Computed properties of MgGeSi2As4 (I-4)

This crystal was built from MgGeSi2N4 (I-4; itself made from MgSiN2 by substitution) by replacing N by As.

How was it computed?
Structure relaxed by PBE in the program VASP. Relaxed separately: the machine-learned potential PET-OMat-S.

Computing times, on virtual CPUs of a shared server
Method | k-points | One run
PBE (VASP) | 9×9×9 | 4.8 min on 2 CPUs
PET-OMat-S | n/a | under 1 s on 1 CPU
One run is the wall time to compute the 8-atom cell from scratch, at fixed geometry with those k-points, plus any analysis of its bands, orbitals and charges, which differs between methods.

A machine-learned potential finds that this structure, once disturbed, distorts and gains at least 31 meV per atom. The density of states is a broadened average over interpolated bands, and can be 20% or more from the value at the Fermi level itself.

Where are the atoms?
The crystal is tetragonal (I-4). Its primitive cell in JSON:
{"lattice_angstrom": [[-3.0665, 3.0665, 5.1691], [3.0665, -3.0665, 5.1691], [3.0665, 3.0665, -5.1691]], "species": ["As", "As", "As", "As", "Mg", "Si", "Si", "Ge"], "fractional": [[0.5881, 0.6245, 0.4633], [0.3755, 0.8388, 0.9636], [0.1612, 0.1248, 0.5367], [0.8752, 0.4119, 0.0364], [0.0, 0.0, 0.0], [0.25, 0.75, 0.5], [0.5, 0.5, 0.0], [0.75, 0.25, 0.5]]}

What is known of its stability?
At 0 K, PET-OMat-S finds it unstable against strain.

What does the calculation predict?
Property | Method and value
Formation energy (eV/atom) | PBE gives −0.056, PET-OMat-S gives −0.054
Volume per atom (Å³) | PBE gives 24.30, PET-OMat-S gives 24.24
Density of states at E_F (states/eV per atom) | PBE gives 0.23

It has no band gap in PBE.